Crystal record: Pt3Mg (Cmmm)

Pt3Mg was modelled from Pt3In (Cmmm) by replacing In by Mg.

Structure relaxed by r2SCAN in our DFT code. Relaxed separately: the hybrid HSE06 (our DFT code).

Computing times, on virtual CPUs of a shared AMD EPYC server
Method | k-points | One run
r2SCAN (our DFT code) | 9×9×13 | 43 s on 1 CPU
r2SCAN+SOC (our DFT code) | 9×9×13 | 95 s on 2 CPUs
r2SCAN-L (VASP) | 9×9×13 | not given
HSE06 (our DFT code) | 7×7×11 | 25 s on 4 CPUs
HSEsol+SOC (our DFT code) | 7×7×11 | 76 s on 12 CPUs
One run is the wall time to compute the 4-atom cell from scratch, at fixed geometry with those k-points, plus any analysis of its bands, orbitals and charges, which differs between methods.

The plasma energy is the unscreened one, from the bands' slopes on the Fermi surface, which was sampled on a fine grid of its own, and not on the k-mesh. It is not the plasmon's energy, which is shifted by transitions between bands. Among metals that have been measured, Drude fits to optical data mostly come within 10% of such values for simple and noble metals. They are up to about 40% lower for transition metals and their compounds, and lower still for strongly correlated ones. The mean over directions is a root mean square. Spin-orbit coupling can matter with Pt: in tests on metals with 5d elements, it lowered the plasma energy by 5% typically and 17% at most. The resistivity is only the part that phonons cause in a perfect, ordered crystal, by the Boltzmann equation with harmonic phonons and no thermal expansion. In tests, half of 74 compounds measured 1.1 to 2 times r2SCAN's value, or 1.2 to 2.1 times PBEsol's, in part from their defects. A quarter measured more, carbides often several times as much, and a few about a third less than was computed. Spin-orbit coupling is left out, and can matter with Pt: in tests with Ta, W, Re, Ir and Pt, leaving it out put the resistivity 4 to 36% low. The mean over directions is the inverse of the mean conductivity, and is near a polycrystal's value. HSE06 tends to make a metal's bands too wide and its moments too large, so a GGA is often nearer to measurement.

The crystal is orthorhombic (Cmmm). Its primitive cell in JSON:
{"lattice_angstrom": [[2.8116, -3.8082, 0.0], [2.8116, 3.8082, 0.0], [0.0, 0.0, 2.8487]], "species": ["Mg", "Pt", "Pt", "Pt"], "fractional": [[0.5, 0.5, 0.0], [0.0, 0.0, 0.0], [0.0, 0.5, 0.5], [0.5, 0.0, 0.5]]}

Property | Method and value
Formation energy (eV/atom) | r2SCAN gives −0.572, HSE06 gives −0.631
Volume per atom (Å³) | r2SCAN gives 15.25, HSE06 gives 15.16
Resistivity from phonons at 300 K (mean over directions), in μΩ cm | r2SCAN gives 7.01
Drude plasma energy (mean over directions), in eV | r2SCAN gives 7.21

It has no band gap in r2SCAN, and the states at the Fermi level are mainly Pt d. It has none in HSE06 or HSEsol+SOC either. Local-orbital BLYP in the program SIESTA has no result, as it relaxes the parent to another structure.

At 0 K, r2SCAN finds no imaginary vibration in a supercell of 144 atoms.